Relaxed structures: AgAlTe2

The amount of Hg in AgAlTe2 was varied, by putting it in place of one Ag atom in cells of 32 and 16 atoms. In each cell the atoms and the lattice relaxed.

Hg substituting for Ag in AgAlTe2 (I-42d), 12.5% Hg, spin-polarized, relaxed in r2SCAN (VASP):
{"group": "I-4", "cell": {"a": 9.135, "c": 23.93}, "sites": [["Ag", "2b", 0, 0, 0.5], ["Ag", "2c", 0, 0.5, 0.25], ["Ag", "2d", 0, 0.5, 0.75], ["Ag", "8g", 0.2441, 0.25, 0.3741], ["Al", "4e", 0, 0, 0.2483], ["Al", "4f", 0, 0.5, 0.5005], ["Al", "8g", 0.247, 0.2474, 0.6261], ["Hg", "2a", 0, 0, 0], ["Te", "8g", 0.0103, 0.2365, 0.6889], ["Te", "8g", 0.0104, 0.7275, 0.9333], ["Te", "8g", 0.0125, 0.2399, 0.1869], ["Te", "8g", 0.0128, 0.7386, 0.4382]]}

Hg substituting for Ag in AgAlTe2 (I-42d), 12.5% Hg, spin-polarized, relaxed in PBE (GPAW):
{"group": "I-4", "cell": {"a": 9.166, "c": 24.287}, "sites": [["Ag", "2b", 0, 0, 0.5], ["Ag", "2c", 0, 0.5, 0.25], ["Ag", "2d", 0, 0.5, 0.75], ["Ag", "8g", 0.2445, 0.2504, 0.3741], ["Al", "4e", 0, 0, 0.2486], ["Al", "4f", 0, 0.5, 0.5001], ["Al", "8g", 0.2471, 0.7526, 0.3737], ["Hg", "2a", 0, 0, 0], ["Te", "8g", 0.009, 0.238, 0.6888], ["Te", "8g", 0.0097, 0.7294, 0.9336], ["Te", "8g", 0.0112, 0.2409, 0.1871], ["Te", "8g", 0.0117, 0.74, 0.438]]}

Hg substituting for Ag in AgAlTe2 (I-42d), 25% Hg, relaxed in r2SCAN (VASP):
16
Lattice="-3.2412 3.2406 5.9921 3.2412 -3.2406 5.9921 6.5155 6.5142 0" pbc="T T T"
Al 3.258 3.257 0.002
Al 3.286 0.041 3.007
Ag 0.08 3.165 2.987
Ag 6.435 3.349 2.987
Al 3.23 6.473 3.007
Te 1.655 1.452 4.549
Te 4.861 5.062 4.549
Al 0 0 6.039
Ag 3.258 3.257 6.032
Te 5.028 1.61 7.489
Te 1.487 4.904 7.489
Te -1.407 1.598 7.578
Te 7.923 4.916 7.578
Te 1.77 1.85 10.373
Te 4.745 4.664 10.373
Hg 0 0 11.835

Hg substituting for Ag in AgAlTe2 (I-42d), 25% Hg, relaxed in PBE (GPAW):
16
Lattice="-3.2535 3.2542 6.1128 3.2535 -3.2542 6.1128 6.5065 6.508 0" pbc="T T T"
Al 3.253 3.254 0.001
Al 3.294 0.038 3.064
Ag 0.068 3.187 3.052
Ag 6.439 3.321 3.052
Al 3.212 6.47 3.064
Te 1.653 1.472 4.622
Te 4.853 5.036 4.622
Al 0 0 6.14
Ag 3.253 3.254 6.141
Te 5.008 1.602 7.628
Te 1.498 4.906 7.628
Te -1.421 1.593 7.727
Te 7.927 4.915 7.727
Te 1.746 1.824 10.593
Te 4.76 4.684 10.593
Hg 0 0 12.15
